Relaxed structures: GeSi6C6Sn

One point defect at a time was put into GeSi6C6Sn: C vacancy (site 5 of 6); C-on-Si antisite (site 2 of 6); Si vacancy (site 3 of 6). The perfect cell has 42 atoms. Its lattice was held, and the atoms relaxed.

GeSi6C6Sn (Cm), relaxed in PBE:
{"group": "Cm", "cell": {"a": 5.586, "b": 3.225, "c": 19.443, "beta": 95.5}, "sites": [["C", "2a", 0.0311, 0.5, 0.5925], ["C", "2a", 0.1555, 0, 0.4661], ["C", "2a", 0.1816, 0.5, 0.0455], ["C", "2a", 0.268, 0.5, 0.3041], ["C", "2a", 0.3916, 0, 0.1751], ["C", "2a", 0.4716, 0.5, 0.9156], ["Ge", "2a", 0.254, 0, 0.7615], ["Si", "2a", 0.0048, 0, 0.015], ["Si", "2a", 0.0636, 0.5, 0.6903], ["Si", "2a", 0.1874, 0, 0.5614], ["Si", "2a", 0.2144, 0.5, 0.1437], ["Si", "2a", 0.2956, 0, 0.8874], ["Si", "2a", 0.4244, 0, 0.2734], ["Sn", "2a", 0.3062, 0.5, 0.4183]]}

A neutral C vacancy (site 5 of 6) in GeSi6C6Sn (Cm), 42-atom cell, relaxed in PBE:
41
Lattice="0 -5.5862 0 4.8378 -2.7931 0 0 1.8621 19.3534" pbc="T T T"
Si 0.003 -5.528 0.298
Si 3.223 -5.528 0.298
Si 1.613 -2.735 0.296
C 4.833 -6.456 0.873
C 3.23 -3.663 0.873
C 1.613 -0.876 0.881
Si 4.837 -6.447 2.791
Si 3.226 -3.654 2.791
Si 1.613 -0.867 2.806
C 1.613 -4.573 3.341
C 4.832 -4.593 3.395
C 3.231 -1.8 3.395
Si 1.613 -4.655 5.24
Si 4.812 -4.577 5.327
Si 3.251 -1.784 5.327
C 0.035 -3.683 5.905
C 3.191 -3.683 5.905
Sn 1.613 -1.049 7.934
Sn 0.007 -3.791 8.119
Sn 3.218 -3.791 8.119
C 3.199 -5.674 9.02
C 0.027 -0.088 9.02
C 1.613 -2.859 9.066
Si 3.213 -5.67 10.844
Si 0.012 -0.084 10.844
Si 1.613 -2.869 10.869
C 1.613 -4.74 11.495
C 4.832 -4.736 11.486
C 3.231 -1.943 11.486
Si 1.613 -4.742 13.364
Si 0.01 -1.907 13.357
Si 3.215 -1.907 13.357
Ge 3.239 -5.632 14.743
Ge 1.613 -2.858 14.73
Ge 4.824 -2.838 14.743
Si 3.227 -5.533 17.171
Si 1.613 -2.743 17.164
Si 4.836 -2.74 17.171
C 0.002 -3.671 17.717
C 3.223 -3.671 17.717
C 1.613 -0.879 17.712

A neutral C-on-Si antisite (site 2 of 6) in GeSi6C6Sn (Cm), 42-atom cell, relaxed in PBE:
42
Lattice="0 -5.5862 0 4.8378 -2.7931 0 0 1.8621 19.3534" pbc="T T T"
Si 3.238 -5.594 0.313
Si 1.6 -2.801 0.313
Si 0 -0.031 0.304
C 0 -3.748 0.898
C 3.22 -3.735 0.898
C 1.618 -0.941 0.898
Si 0 -3.739 2.791
Si 3.222 -3.731 2.792
Si 1.615 -0.938 2.792
C 1.612 -4.664 3.39
C 0 -1.871 3.381
C 3.225 -1.871 3.39
Si 1.613 -4.659 5.286
Si 0 -1.866 5.282
Si 3.225 -1.866 5.286
C 0 -3.724 5.866
C 3.224 -3.728 5.865
C 1.613 -0.935 5.865
Sn 0 -3.7 8.07
Sn 3.215 -3.72 8.067
Sn 1.623 -0.927 8.067
C 0 0.011 8.934
C 3.223 -5.575 8.989
C 1.615 -2.782 8.989
Si 3.222 -5.571 10.845
Si 1.615 -2.778 10.845
Si 0 0.016 10.765
C 1.61 -4.637 11.41
C 0 -1.848 11.393
C 3.228 -1.844 11.41
Si 1.206 -4.816 13.275
Si 3.631 -2.023 13.275
Si 0 -1.443 13.252
Ge 3.168 -5.517 14.609
Ge 1.67 -2.723 14.609
Ge 0 -0.116 15.467
Si 3.222 -5.602 17.124
Si 1.616 -2.809 17.124
C 0 -0.021 17.444
C 3.391 -3.647 17.773
C 1.447 -0.854 17.773
C 0 1.645 17.757

A neutral Si vacancy (site 3 of 6) in GeSi6C6Sn (Cm), 42-atom cell, relaxed in PBE:
41
Lattice="0 -5.5862 0 4.8378 -2.7931 0 0 1.8621 19.3534" pbc="T T T"
Si 3.225 -5.592 0.322
Si 1.618 -2.79 0.322
Si 4.833 -2.79 0.322
C 0.01 -3.719 0.867
C 3.225 -3.736 0.867
C 1.603 -0.925 0.867
Si 4.817 -6.529 2.836
Si 3.225 -3.7 2.836
Si 1.634 -0.943 2.836
C 3.225 -1.862 3.224
C 1.613 -4.655 3.369
C 0 -1.862 3.369
Si 1.613 -4.655 5.267
Si 0 -1.862 5.267
C 3.225 -4.148 5.976
C 0.366 -3.513 5.975
C 1.246 -0.719 5.975
Sn 0.006 -3.721 8.047
Sn 3.225 -3.731 8.047
Sn 1.606 -0.927 8.047
C 3.225 -5.597 9.027
C 1.622 -2.788 9.026
C 4.828 -2.788 9.026
Si 3.225 -5.594 10.843
Si 1.619 -2.789 10.842
Si 4.831 -2.789 10.842
C 1.612 -4.655 11.476
C 0.001 -1.862 11.476
C 3.225 -1.863 11.496
Si 1.614 -4.655 13.349
Si 4.837 -4.655 13.349
Si 3.225 -1.861 13.363
Ge 3.225 -5.582 14.728
Ge 1.609 -2.795 14.729
Ge 0.004 -0.002 14.729
Si 3.225 -5.586 17.177
Si 1.612 -2.793 17.18
Si 0 0 17.18
C 4.835 -6.516 17.704
C 3.225 -3.727 17.704
C 1.615 -0.93 17.704
